Relaxed structures: MgAlInSiO6

In MgAlInSiO6, every Al atom was replaced by Sc or Ga. Each began in the structure of MgAlInSiO6, and the atoms and the lattice relaxed within its symmetry.

MgAlInSiO6 (R3), relaxed in BEEF-vdW (VASP):
{"group": "R3", "cell": {"a": 4.978, "c": 13.951}, "sites": [["Al", "3a", 0, 0, 0.2018], ["In", "3a", 0, 0, 0.7208], ["Mg", "3a", 0, 0, 0.9928], ["O", "9b", 0.0001, 0.3912, 0.7797], ["O", "9b", 0.0432, 0.6795, 0.2611], ["Si", "3a", 0, 0, 0.5138]]}

MgScInSiO6 (R3), relaxed in PBEsol (Quantum ESPRESSO):
{"group": "R3", "cell": {"a": 5.111, "c": 13.499}, "sites": [["In", "3a", 0, 0, 0.2757], ["Mg", "3a", 0, 0, 0.0015], ["O", "9b", 0.0116, 0.3984, 0.2266], ["O", "9b", 0.0653, 0.6923, 0.0726], ["Sc", "3a", 0, 0, 0.784], ["Si", "3a", 0, 0, 0.4895]]}

MgScInSiO6 (R3), relaxed in r2SCAN (VASP):
{"group": "R3", "cell": {"a": 5.12, "c": 13.492}, "sites": [["In", "3a", 0, 0, 0.7245], ["Mg", "3a", 0, 0, 0.9989], ["O", "9b", 0.0296, 0.7347, 0.5939], ["O", "9b", 0.0671, 0.346, 0.1065], ["Sc", "3a", 0, 0, 0.2167], ["Si", "3a", 0, 0, 0.5102]]}

MgScInSiO6 (R3), relaxed in BEEF-vdW (VASP):
{"group": "R3", "cell": {"a": 5.175, "c": 13.711}, "sites": [["In", "3a", 0, 0, 0.2759], ["Mg", "3a", 0, 0, 0.0024], ["O", "9b", 0.0127, 0.4, 0.226], ["O", "9b", 0.0655, 0.6924, 0.0727], ["Sc", "3a", 0, 0, 0.7844], ["Si", "3a", 0, 0, 0.4895]]}

MgInGaSiO6 (R3), relaxed in PBEsol (Quantum ESPRESSO):
{"group": "R3", "cell": {"a": 5.003, "c": 13.685}, "sites": [["Ga", "3a", 0, 0, 0.7924], ["In", "3a", 0, 0, 0.2773], ["Mg", "3a", 0, 0, 0.0031], ["O", "9b", 0.0064, 0.394, 0.2239], ["O", "9b", 0.0449, 0.6689, 0.0719], ["Si", "3a", 0, 0, 0.488]]}

MgInGaSiO6 (R3), relaxed in r2SCAN (VASP):
{"group": "R3", "cell": {"a": 4.998, "c": 13.693}, "sites": [["Ga", "3a", 0, 0, 0.2073], ["In", "3a", 0, 0, 0.7224], ["Mg", "3a", 0, 0, 0.9972], ["O", "9b", 0.0033, 0.7115, 0.5946], ["O", "9b", 0.0618, 0.3399, 0.1097], ["Si", "3a", 0, 0, 0.5118]]}

MgInGaSiO6 (R3), relaxed in BEEF-vdW (VASP):
{"group": "R3", "cell": {"a": 5.064, "c": 13.876}, "sites": [["Ga", "3a", 0, 0, 0.2081], ["In", "3a", 0, 0, 0.7227], ["Mg", "3a", 0, 0, 0.9962], ["O", "9b", 0.0032, 0.7121, 0.5944], ["O", "9b", 0.0622, 0.3409, 0.1099], ["Si", "3a", 0, 0, 0.5116]]}

MgScInSiO6 (R3), held on the lattice of MgAlInSiO6, relaxed in HSE06 (VASP):
{"group": "R3", "cell": {"a": 4.911, "c": 13.756}, "sites": [["In", "3a", 0, 0, 0.7212], ["Mg", "3a", 0, 0, 0.0023], ["O", "9b", 0.0326, 0.6315, 0.2603], ["O", "9b", 0.0675, 0.344, 0.1072], ["Sc", "3a", 0, 0, 0.2146], ["Si", "3a", 0, 0, 0.5112]]}

MgScInSiO6 (R3), held on the lattice of MgAlInSiO6, relaxed in PBEsol (Quantum ESPRESSO):
{"group": "R3", "cell": {"a": 4.928, "c": 13.758}, "sites": [["In", "3a", 0, 0, 0.2783], ["Mg", "3a", 0, 0, 0.9978], ["O", "9b", 0.0095, 0.4002, 0.2264], ["O", "9b", 0.0661, 0.7, 0.073], ["Sc", "3a", 0, 0, 0.785], ["Si", "3a", 0, 0, 0.4889]]}

MgScInSiO6 (R3), held on the lattice of MgAlInSiO6, relaxed in r2SCAN (VASP):
{"group": "R3", "cell": {"a": 4.918, "c": 13.761}, "sites": [["In", "3a", 0, 0, 0.7218], ["Mg", "3a", 0, 0, 0.0029], ["O", "9b", 0.031, 0.6287, 0.2601], ["O", "9b", 0.0691, 0.3435, 0.1067], ["Sc", "3a", 0, 0, 0.2157], ["Si", "3a", 0, 0, 0.5109]]}

MgScInSiO6 (R3), held on the lattice of MgAlInSiO6, relaxed in BEEF-vdW (VASP):
{"group": "R3", "cell": {"a": 4.978, "c": 13.95}, "sites": [["In", "3a", 0, 0, 0.2783], ["Mg", "3a", 0, 0, 0.9984], ["O", "9b", 0.0105, 0.4019, 0.226], ["O", "9b", 0.0664, 0.7002, 0.0732], ["Sc", "3a", 0, 0, 0.7852], ["Si", "3a", 0, 0, 0.489]]}
